Relaxed structures: HfTiSnS6

Sheets with different numbers of layers were taken from layered HfTiSnS6, stacked as in the bulk. Each sheet stands free in vacuum, and its atoms and in-plane lattice relaxed.

HfTiSnS6 (Cm), relaxed in r2SCAN+D3(BJ):
{"group": "Cm", "cell": {"a": 13.204, "b": 3.568, "c": 8.631, "beta": 105.64}, "sites": [["Hf", "2a", 0.162, 0.5, 0.3486], ["S", "2a", 0.0239, 0, 0.3094], ["S", "2a", 0.1405, 0.5, 0.0374], ["S", "2a", 0.2071, 0.5, 0.6469], ["S", "2a", 0.3025, 0, 0.3686], ["S", "2a", 0.3598, 0, 0.9543], ["S", "2a", 0.4673, 0.5, 0.6861], ["Sn", "2a", 0.4994, 0.5, 0.9958], ["Ti", "2a", 0.3375, 0, 0.6529]]}

HfTiSnS6 (Cm), relaxed in rVV10:
{"group": "Cm", "cell": {"a": 13.173, "b": 3.619, "c": 8.716, "beta": 104.69}, "sites": [["Hf", "2a", 0.1606, 0.5, 0.3517], ["S", "2a", 0.0223, 0, 0.3133], ["S", "2a", 0.1439, 0.5, 0.0399], ["S", "2a", 0.2064, 0.5, 0.6483], ["S", "2a", 0.3031, 0, 0.3673], ["S", "2a", 0.3571, 0, 0.9523], ["S", "2a", 0.4685, 0.5, 0.6825], ["Sn", "2a", 0.4995, 0.5, 0.9954], ["Ti", "2a", 0.3386, 0, 0.6493]]}

A sheet of HfTiSnS6 (Cm), 1 layer, relaxed in r2SCAN+D3(BJ):
9
Lattice="9.5209 -0.0058 0 -0.6697 3.5135 0 0 0 16.0593" pbc="T T F"
S 6.709 3.099 6.515
S 4.074 0.776 6.603
S 0.737 1.961 6.568
Ti 6.065 1.156 7.827
Sn 8.822 3.502 7.978
Hf 2.793 2.353 8.156
S 4.931 2.76 9.339
S 8.058 1.536 9.359
S 2.067 0.394 9.545

A sheet of HfTiSnS6 (Cm), 1 layer, relaxed in rVV10:
9
Lattice="9.656 -0.0026 0 -0.678 3.557 0 0 0 16.0593" pbc="T T F"
S 6.787 3.137 6.47
S 4.106 0.783 6.601
S 0.783 1.992 6.563
Ti 6.132 1.169 7.768
Sn 8.947 3.548 7.978
Hf 2.845 2.385 8.211
S 5.027 2.801 9.337
S 8.144 1.552 9.364
S 2.12 0.404 9.599

A sheet of HfTiSnS6 (Cm), 2 layers, relaxed in r2SCAN+D3(BJ):
18
Lattice="9.5155 -0.0062 0 -0.6694 3.5122 0 0 0 21.9037" pbc="T T F"
S 0.738 1.961 6.532
S 6.704 3.098 6.51
S 4.095 0.781 6.577
Ti 6.07 1.157 7.843
Sn 8.82 3.501 7.943
Hf 2.798 2.353 8.112
S 8.073 1.539 9.345
S 4.919 2.758 9.335
S 2.07 0.395 9.499
S 4.106 0.783 12.379
S 6.98 3.15 12.437
S 0.797 1.972 12.469
Ti 2.787 2.351 13.687
Sn 6.219 1.185 13.851
Hf 0.19 0.036 14.021
S 2.328 0.444 15.202
S 4.78 2.731 15.225
S 8.312 1.584 15.414

A sheet of HfTiSnS6 (Cm), 2 layers, relaxed in rVV10:
18
Lattice="9.6587 -0.0027 0 -0.6782 3.558 0 0 0 21.9037" pbc="T T F"
S 0.775 1.991 6.532
S 6.784 3.137 6.485
S 4.134 0.788 6.577
Ti 6.139 1.17 7.803
Sn 8.949 3.549 7.956
Hf 2.849 2.387 8.161
S 5.008 2.798 9.347
S 8.166 1.556 9.369
S 2.122 0.405 9.551
S 4.149 0.791 12.333
S 7.123 3.201 12.412
S 0.796 1.995 12.456
Ti 2.815 2.38 13.636
Sn 6.315 1.204 13.836
Hf 0.209 0.04 14.058
S 2.386 0.455 15.198
S 4.834 2.765 15.222
S 8.464 1.613 15.449

A sheet of HfTiSnS6 (Cm), 3 layers, relaxed in r2SCAN+D3(BJ):
27
Lattice="9.514 -0.0063 0 -0.6694 3.5119 0 0 0 27.7481" pbc="T T F"
S 0.747 1.962 6.519
S 6.71 3.099 6.499
S 4.103 0.782 6.565
Ti 6.077 1.158 7.833
Sn 8.827 3.502 7.929
Hf 2.806 2.354 8.1
S 8.081 1.54 9.333
S 4.926 2.759 9.324
S 2.078 0.396 9.486
S 4.1 0.781 12.373
S 0.815 1.975 12.444
S 6.977 3.149 12.403
Ti 2.79 2.351 13.698
Sn 6.216 1.185 13.816
Hf 0.193 0.037 13.979
S 2.316 0.442 15.195
S 4.794 2.733 15.208
S 8.311 1.584 15.367
S 0.838 1.979 18.236
S 4.381 0.835 18.294
S 7.043 3.162 18.327
Ti 0.188 0.036 19.544
Sn 2.95 2.382 19.708
Hf 6.436 1.227 19.879
S 2.181 0.416 21.082
S 8.575 1.634 21.059
S 5.043 2.781 21.272

A sheet of HfTiSnS6 (Cm), 3 layers, relaxed in rVV10:
27
Lattice="9.6605 -0.0027 0 -0.6783 3.5588 0 0 0 27.7481" pbc="T T F"
S 0.786 1.994 6.53
S 6.795 3.139 6.485
S 4.147 0.791 6.576
Ti 6.152 1.173 7.804
Sn 8.962 3.552 7.954
Hf 2.861 2.389 8.159
S 5.019 2.801 9.347
S 8.179 1.559 9.367
S 2.135 0.407 9.548
S 4.141 0.789 12.343
S 0.815 1.999 12.434
S 7.112 3.2 12.384
Ti 2.817 2.381 13.663
Sn 6.311 1.203 13.816
Hf 0.208 0.04 14.011
S 2.364 0.451 15.204
S 4.848 2.768 15.225
S 8.463 1.613 15.403
S 0.829 2.002 18.18
S 4.482 0.854 18.259
S 7.137 3.204 18.302
Ti 0.174 0.033 19.483
Sn 2.996 2.415 19.683
Hf 6.55 1.248 19.903
S 8.725 1.663 21.045
S 2.193 0.418 21.068
S 5.146 2.825 21.294
